Relaxed structures: Zr6PtGe2

One point defect at a time was put into Zr6PtGe2: Pt-on-Ge antisite; Zr vacancy (4-fold site). The perfect cell has 27 atoms. Its lattice was held, and the atoms relaxed.

A neutral Pt-on-Ge antisite in Zr6PtGe2 (P31m), 27-atom cell, relaxed in r2SCAN:
{"group": "R3", "cell": {"a": 13.21, "c": 10.932}, "sites": [["Ge", "3a", 0, 0, 0.1691], ["Ge", "3a", 0, 0, 0.5118], ["Ge", "9b", 0.0044, 0.3363, 0.8337], ["Pt", "3a", 0, 0, 0.7793], ["Pt", "9b", 0.0043, 0.6701, 0.6688], ["Zr", "9b", 0.0581, 0.1939, 0.0012], ["Zr", "9b", 0.0596, 0.1973, 0.3413], ["Zr", "9b", 0.0655, 0.2142, 0.6616], ["Zr", "9b", 0.172, 0.753, 0.168], ["Zr", "9b", 0.1737, 0.7514, 0.839], ["Zr", "9b", 0.1788, 0.7509, 0.4996]]}

A neutral Pt-on-Ge antisite in Zr6PtGe2 (P31m), 27-atom cell, relaxed in PBEsol:
{"group": "R3", "cell": {"a": 13.091, "c": 10.796}, "sites": [["Ge", "3a", 0, 0, 0.1701], ["Ge", "3a", 0, 0, 0.5105], ["Ge", "9b", 0.0039, 0.3358, 0.8334], ["Pt", "3a", 0, 0, 0.7865], ["Pt", "9b", 0.0031, 0.6695, 0.6686], ["Zr", "9b", 0.058, 0.1933, 0.0014], ["Zr", "9b", 0.0595, 0.1973, 0.3392], ["Zr", "9b", 0.0647, 0.2118, 0.6621], ["Zr", "9b", 0.1738, 0.754, 0.1678], ["Zr", "9b", 0.1744, 0.7519, 0.8379], ["Zr", "9b", 0.1796, 0.7521, 0.5006]]}

A neutral Zr vacancy (4-fold site) in Zr6PtGe2 (P31m), 27-atom cell, relaxed in r2SCAN:
26
Lattice="-7.6271 0 -3.6441 3.8135 6.6052 -3.6441 3.8135 -6.6052 -3.6441" pbc="T T T"
Zr -1.986 0 -9.006
Zr 3.241 0 -7.37
Zr -1.527 -2.733 -7.283
Pt 0.118 0 -7.305
Zr -1.527 2.733 -7.283
Zr -2.818 -4.952 -5.589
Zr -1.955 0 -5.609
Zr -2.818 4.952 -5.589
Ge -3.774 -2.218 -5.469
Ge 3.823 -2.219 -5.49
Ge -3.774 2.218 -5.469
Ge 3.823 2.219 -5.49
Ge -0.036 -4.326 -5.42
Zr 0.989 -1.67 -5.376
Zr 0.989 1.67 -5.376
Ge -0.036 4.326 -5.42
Zr 2.242 -3.916 -3.64
Zr -1.607 -2.634 -3.645
Zr -4.284 0 -3.564
Zr 3.127 0 -3.616
Zr -1.607 2.634 -3.645
Zr 2.242 3.916 -3.64
Pt -0.264 0 -3.501
Zr 1.022 -1.692 -1.805
Zr 1.022 1.692 -1.805
Pt -0.248 0 -0.139

A neutral Zr vacancy (4-fold site) in Zr6PtGe2 (P31m), 27-atom cell, relaxed in PBEsol:
26
Lattice="-7.5581 0 -3.5987 3.779 6.5455 -3.5987 3.779 -6.5455 -3.5987" pbc="T T T"
Zr -1.975 0 -8.908
Zr 3.203 0 -7.269
Zr -1.508 -2.704 -7.192
Pt 0.113 0 -7.214
Zr -1.508 2.704 -7.192
Zr -2.789 -4.9 -5.527
Zr -1.946 0 -5.523
Zr -2.789 4.9 -5.527
Ge -0.035 -4.298 -5.351
Ge -3.738 -2.201 -5.403
Ge 3.785 -2.193 -5.423
Ge -3.738 2.201 -5.403
Ge 3.785 2.193 -5.423
Ge -0.035 4.298 -5.351
Zr 0.979 -1.662 -5.299
Zr 0.979 1.662 -5.299
Zr 2.223 -3.879 -3.603
Zr -1.592 -2.625 -3.59
Zr 3.101 0 -3.572
Zr -1.592 2.625 -3.59
Zr 2.223 3.879 -3.603
Zr -4.243 0 -3.522
Pt -0.269 0 -3.429
Zr 1.022 -1.7 -1.788
Zr 1.022 1.7 -1.788
Pt -0.249 0 -0.162
